Relaxed structures: CdHgSSe

One point defect at a time was put into CdHgSSe: Se vacancy; H interstitial. The perfect cell has 28 atoms. Its lattice was held, and the atoms relaxed.

CdHgSSe (R3m), relaxed in LDA (VASP):
{"group": "R3m", "cell": {"a": 4.192, "c": 20.559}, "sites": [["Cd", "3a", 0, 0, 0.9959], ["Hg", "3a", 0, 0, 0.5042], ["S", "3a", 0, 0, 0.6268], ["Se", "3a", 0, 0, 0.1232]]}

A neutral Se vacancy in CdHgSSe (R3m), 28-atom cell, relaxed in LDA (VASP):
{"group": "R3", "cell": {"a": 11.091, "c": 20.559}, "sites": [["Cd", "3a", 0, 0, 0.9703], ["Cd", "9b", 0.0434, 0.8033, 0.6649], ["Cd", "9b", 0.1461, 0.4288, 0.001], ["Hg", "3a", 0, 0, 0.5065], ["Hg", "9b", 0.031, 0.8657, 0.1683], ["Hg", "9b", 0.1501, 0.4167, 0.4977], ["S", "3a", 0, 0, 0.6309], ["S", "9b", 0.0498, 0.8155, 0.2934], ["S", "9b", 0.1407, 0.425, 0.6253], ["Se", "9b", 0.0659, 0.8056, 0.7936], ["Se", "9b", 0.1496, 0.4111, 0.1288]]}

A neutral H interstitial in CdHgSSe (R3m), 28-atom cell, relaxed in LDA (VASP):
29
Lattice="-4.1921 -4.8407 -6.8529 -2.0961 6.0508 -6.8529 6.2882 -1.2102 -6.8529" pbc="T T T"
Se 0.032 0.021 -18.116
S -2.124 -1.183 -14.622
S -0.009 2.38 -14.619
S 2.136 -1.174 -14.532
Cd -0.008 -2.245 -13.874
Cd -2.094 1.208 -13.845
Cd 2.071 1.243 -13.794
Se -0.034 -2.402 -11.267
Se -2.098 1.214 -11.244
Se 1.982 1.227 -11.18
Hg 4.192 0.004 -10.902
Hg -2.081 -3.697 -10.281
Hg 2.032 -3.605 -10.284
Hg 2.147 3.675 -10.288
Hg -0.093 -0.048 -10.177
Hg -4.19 0.099 -10.175
Hg -2.011 3.581 -10.173
S -2.056 -3.62 -7.764
S -0.053 0.015 -7.681
S -2.082 3.577 -7.677
S 4.193 -0.003 -7.407
Cd 1.944 -1.307 -7.021
Cd -1.937 5.967 -7.017
Cd -2.112 -1.25 -6.94
Cd 0.045 2.425 -6.942
H 4.192 -0.004 -6.04
Se 2.096 -1.245 -4.414
Se -2.055 -1.313 -4.326
Se 0.074 2.509 -4.328
